Relaxed structures: Mn2CoAl3

In Mn2CoAl3, one Al atom in 12 (12-fold site) was replaced by Ge, Cd or Sn. All runs used one cell of 24 atoms, in which the atoms and the lattice relaxed.

Ge substituting for Al (12-fold site) in Mn2CoAl3 (P4/mmm), 1 in 12, spin-polarized, relaxed in PBEsol:
{"group": "I4/mmm", "cell": {"a": 5.511, "c": 19.268}, "sites": [["Al", "2a", 0, 0, 0], ["Al", "4c", 0, 0.5, 0], ["Al", "4e", 0, 0, 0.1735], ["Al", "4e", 0, 0, 0.3242], ["Al", "8g", 0, 0.5, 0.1741], ["Co", "8f", 0.25, 0.25, 0.25], ["Ge", "2b", 0, 0, 0.5], ["Mn", "16m", 0.247, 0.247, 0.4128]]}

Ge substituting for Al (12-fold site) in Mn2CoAl3 (P4/mmm), 1 in 12, spin-polarized, relaxed in r2SCAN:
{"group": "I4/mmm", "cell": {"a": 5.516, "c": 20.077}, "sites": [["Al", "2a", 0, 0, 0], ["Al", "4c", 0, 0.5, 0], ["Al", "4e", 0, 0, 0.177], ["Al", "4e", 0, 0, 0.3216], ["Al", "8g", 0, 0.5, 0.1773], ["Co", "8f", 0.25, 0.25, 0.25], ["Ge", "2b", 0, 0, 0.5], ["Mn", "16m", 0.2487, 0.2487, 0.4106]]}

Cd substituting for Al (12-fold site) in Mn2CoAl3 (P4/mmm), 1 in 12, spin-polarized, relaxed in PBEsol:
{"group": "I4/mmm", "cell": {"a": 5.549, "c": 19.527}, "sites": [["Al", "2a", 0, 0, 0], ["Al", "4c", 0, 0.5, 0], ["Al", "4e", 0, 0, 0.1773], ["Al", "4e", 0, 0, 0.3252], ["Al", "8g", 0, 0.5, 0.1761], ["Cd", "2b", 0, 0, 0.5], ["Co", "8f", 0.25, 0.25, 0.25], ["Mn", "16m", 0.2437, 0.2437, 0.0913]]}

Cd substituting for Al (12-fold site) in Mn2CoAl3 (P4/mmm), 1 in 12, spin-polarized, relaxed in r2SCAN (doubtful):
{"group": "I4/mmm", "cell": {"a": 5.633, "c": 19.933}, "sites": [["Al", "2a", 0, 0, 0], ["Al", "4c", 0, 0.5, 0], ["Al", "4e", 0, 0, 0.1804], ["Al", "4e", 0, 0, 0.3221], ["Al", "8g", 0, 0.5, 0.1792], ["Cd", "2b", 0, 0, 0.5], ["Co", "8f", 0.25, 0.25, 0.25], ["Mn", "16m", 0.2431, 0.2431, 0.0929]]}

Sn substituting for Al (12-fold site) in Mn2CoAl3 (P4/mmm), 1 in 12, spin-polarized, relaxed in PBEsol:
{"group": "I4/mmm", "cell": {"a": 5.549, "c": 19.508}, "sites": [["Al", "2a", 0, 0, 0], ["Al", "4c", 0, 0.5, 0], ["Al", "4e", 0, 0, 0.1769], ["Al", "4e", 0, 0, 0.3245], ["Al", "8g", 0, 0.5, 0.1757], ["Co", "8f", 0.25, 0.25, 0.25], ["Mn", "16m", 0.245, 0.245, 0.0908], ["Sn", "2b", 0, 0, 0.5]]}

Sn substituting for Al (12-fold site) in Mn2CoAl3 (P4/mmm), 1 in 12, spin-polarized, relaxed in r2SCAN:
{"group": "I4/mmm", "cell": {"a": 5.572, "c": 20.236}, "sites": [["Al", "2a", 0, 0, 0], ["Al", "4c", 0, 0.5, 0], ["Al", "4e", 0, 0, 0.1794], ["Al", "4e", 0, 0, 0.3212], ["Al", "8g", 0, 0.5, 0.1788], ["Co", "8f", 0.25, 0.25, 0.25], ["Mn", "16m", 0.2461, 0.2461, 0.0926], ["Sn", "2b", 0, 0, 0.5]]}
